Relaxed structures: Nb3As

In Nb3As, every Nb atom was replaced by Zr or Mo. Each began in the structure of Nb3As, and the atoms and the lattice relaxed within its symmetry.

Nb3As (Pm-3n), relaxed in LDA (VASP):
{"group": "Pm-3n", "cell": {"a": 5.08}, "sites": [["As", "2a", 0, 0, 0], ["Nb", "6c", 0, 0.5, 0.25]]}

Nb3As (Pm-3n), relaxed in optPBE-vdW (VASP):
{"group": "Pm-3n", "cell": {"a": 5.157}, "sites": [["As", "2a", 0, 0, 0], ["Nb", "6c", 0, 0.5, 0.25]]}

Nb3As (Pm-3n), relaxed in r2SCAN+SOC (our DFT code):
{"group": "Pm-3n", "cell": {"a": 5.125}, "sites": [["As", "2a", 0, 0, 0], ["Nb", "6c", 0, 0.5, 0.25]]}

Nb3As (Pm-3n), relaxed in HSE06 (our DFT code):
{"group": "Pm-3n", "cell": {"a": 5.098}, "sites": [["As", "2a", 0, 0, 0], ["Nb", "6c", 0, 0.5, 0.25]]}

Nb3As (Pm-3n), relaxed in HISS (our DFT code):
{"group": "Pm-3n", "cell": {"a": 5.089}, "sites": [["As", "2a", 0, 0, 0], ["Nb", "6c", 0, 0.5, 0.25]]}

Zr3As (Pm-3n), relaxed in PBEsol (our DFT code):
{"group": "Pm-3n", "cell": {"a": 5.391}, "sites": [["As", "2a", 0, 0, 0], ["Zr", "6c", 0, 0.5, 0.25]]}

Zr3As (Pm-3n), relaxed in LDA (VASP):
{"group": "Pm-3n", "cell": {"a": 5.352}, "sites": [["As", "2a", 0, 0, 0], ["Zr", "6c", 0, 0.5, 0.25]]}

Zr3As (Pm-3n), relaxed in optPBE-vdW (VASP):
{"group": "Pm-3n", "cell": {"a": 5.487}, "sites": [["As", "2a", 0, 0, 0], ["Zr", "6c", 0, 0.5, 0.25]]}

Zr3As (Pm-3n), relaxed in r2SCAN+SOC (our DFT code):
{"group": "Pm-3n", "cell": {"a": 5.454}, "sites": [["As", "2a", 0, 0, 0], ["Zr", "6c", 0, 0.5, 0.25]]}

Zr3As (Pm-3n), relaxed in HSE06 (our DFT code):
{"group": "Pm-3n", "cell": {"a": 5.441}, "sites": [["As", "2a", 0, 0, 0], ["Zr", "6c", 0, 0.5, 0.25]]}

Zr3As (Pm-3n), relaxed in HISS (our DFT code):
{"group": "Pm-3n", "cell": {"a": 5.445}, "sites": [["As", "2a", 0, 0, 0], ["Zr", "6c", 0, 0.5, 0.25]]}

Mo3As (Pm-3n), relaxed in r2SCAN+SOC (our DFT code):
{"group": "Pm-3n", "cell": {"a": 4.937}, "sites": [["As", "2a", 0, 0, 0], ["Mo", "6c", 0, 0.5, 0.25]]}

Mo3As (Pm-3n), relaxed in HISS (our DFT code):
{"group": "Pm-3n", "cell": {"a": 4.885}, "sites": [["As", "2a", 0, 0, 0], ["Mo", "6c", 0, 0.5, 0.25]]}

Mo3As (Pm-3n), held on the lattice of Nb3As, relaxed in r2SCAN (our DFT code):
{"group": "Pm-3n", "cell": {"a": 5.125}, "sites": [["As", "2a", 0, 0, 0], ["Mo", "6c", 0, 0.5, 0.25]]}

Mo3As (Pm-3n), held on the lattice of Nb3As, relaxed in PBEsol (our DFT code):
{"group": "Pm-3n", "cell": {"a": 5.083}, "sites": [["As", "2a", 0, 0, 0], ["Mo", "6c", 0, 0.5, 0.25]]}

Mo3As (Pm-3n), held on the lattice of Nb3As, relaxed in LDA (VASP):
{"group": "Pm-3n", "cell": {"a": 5.08}, "sites": [["As", "2a", 0, 0, 0], ["Mo", "6c", 0, 0.5, 0.25]]}

Mo3As (Pm-3n), held on the lattice of Nb3As, relaxed in r2SCAN+SOC (our DFT code):
{"group": "Pm-3n", "cell": {"a": 5.125}, "sites": [["As", "2a", 0, 0, 0], ["Mo", "6c", 0, 0.5, 0.25]]}

Mo3As (Pm-3n), held on the lattice of Nb3As, relaxed in HSE06 (our DFT code):
{"group": "Pm-3n", "cell": {"a": 5.098}, "sites": [["As", "2a", 0, 0, 0], ["Mo", "6c", 0, 0.5, 0.25]]}

Mo3As (Pm-3n), held on the lattice of Nb3As, relaxed in HISS (our DFT code):
{"group": "Pm-3n", "cell": {"a": 5.089}, "sites": [["As", "2a", 0, 0, 0], ["Mo", "6c", 0, 0.5, 0.25]]}
